Crystal record: PtMo3Te4Se4 (Pm)

This crystal was built from WMo3Te8 (Pmm2; itself made from MoTe2 by substitution) by replacing W by Pt, then replacing 50% of the Te by Se in an ordered pattern.

The geometry is from rVV10 (our DFT code, 420 eV cutoff) under symmetry constraints.

Computing times, on virtual CPUs of a shared Intel Xeon (Granite Rapids) server
Method | k-points | One run
rVV10 (our DFT code) | 9×2×5 | 3.4 min on 2 CPUs
r2SCAN+rVV10 (VASP) | 9×2×5 | not given
One run is the wall time to compute the 12-atom cell from scratch, at fixed geometry with those k-points, plus any analysis of its bands, orbitals and charges, which differs between methods.

A machine-learned potential finds that this structure, once disturbed, distorts and gains at least 5 meV per atom. The density of states is a broadened average over interpolated bands, and can be 20% or more from the value at the Fermi level itself. The geometry comes from the rVV10 functional, which tends to make lattice constants too large, by up to about 3%.

The crystal is monoclinic (Pm). Its primitive cell in POSCAR format:
PtMo3Te4Se4
1.0
0 3.4871 0
-0.1647 0 13.7623
6.0835 0 -0.0653
Mo Se Te Pt
3 4 4 1
Direct
0 0.9992 0.6448
0.5 0.501 0.8099
0.5 0.0001 0.1476
0 0.3726 0.697
0.5 0.8835 0.8094
0 0.1172 0.321
0.5 0.6042 0.1705
0.5 0.1367 0.8195
0 0.6495 0.7116
0.5 0.3697 0.1634
0 0.8613 0.3043
0 0.5049 0.4012

Property | rVV10
Formation energy (eV/atom) | −0.229
Volume per atom (Å³) | 24.33
Density of states within 0.4 eV of E_F (states/eV per atom) | 0.36

It has no band gap in rVV10.